Crystal record: IrPd2Ni3Si3 (Amm2)

This crystal was modelled from PdNiSi (P-62m) by replacing 33.3% of the Pd by Ir in an ordered pattern.

Method
We optimised the atoms and lattice with plane-wave r2SCAN in VASP, keeping the symmetry. For comparison we relaxed it with PBEsol (VASP) and the machine-learned potential PET-OMat-S.

Computing times, on virtual CPUs of a shared Intel Xeon server
Method | k-points | One run
r2SCAN (VASP) | 7×7×10 | 3 min on 6 CPUs
PBEsol (VASP) | 7×7×10 | 2.7 min on 1 CPU
r2SCAN+rVV10 (VASP) | 7×7×10 | 5.8 min on 4 CPUs
PET-OMat-S | n/a | under 1 s on 1 CPU
One run is the wall time to compute the 9-atom cell from scratch, at fixed geometry with those k-points, plus any analysis of its bands, orbitals and charges, which differs between methods.

The properties listed below are for a state with no moment on Ni. The density of states is a broadened average over interpolated bands, and can be 20% or more from the value at the Fermi level itself.

Structure
The crystal is orthorhombic (Amm2). Its primitive cell in extended XYZ format, in Å:
9
Lattice="5.9209 0.1597 0 -2.8221 5.2075 0 0 0 3.5777" pbc="T T T"
Si 2.919 1.868 0
Si 0.158 3.462 0
Si 0.011 0.019 1.789
Ni 2.338 4.05 0
Ni -1.318 5.205 0
Ni 5.166 1.461 0
Ir 1.209 2.094 1.789
Pd 3.512 0.18 1.789
Pd -1.601 3.132 1.789

Properties
Property | r2SCAN | PBEsol | PET-OMat-S
Formation energy (eV/atom) | −0.590 | −0.654 | −0.598
Volume per atom (Å³) | 12.44 | 12.29 | 12.65
Bulk modulus (GPa) | n/a | n/a | 195
Density of states within 0.4 eV of E_F (states/eV per atom) | 0.37 | 0.40 | n/a

It has no band gap in r2SCAN, and the states at the Fermi level are mainly Ni d, Pd d and Ir d.

Stability
At 0 K, PET-OMat-S finds it unstable, with imaginary vibration in a supercell of 72 atoms (down to 119i cm⁻¹). Its r2SCAN energy of mixing from PdNiSi and IrNiSi in the P-62m structure is −5 meV/atom.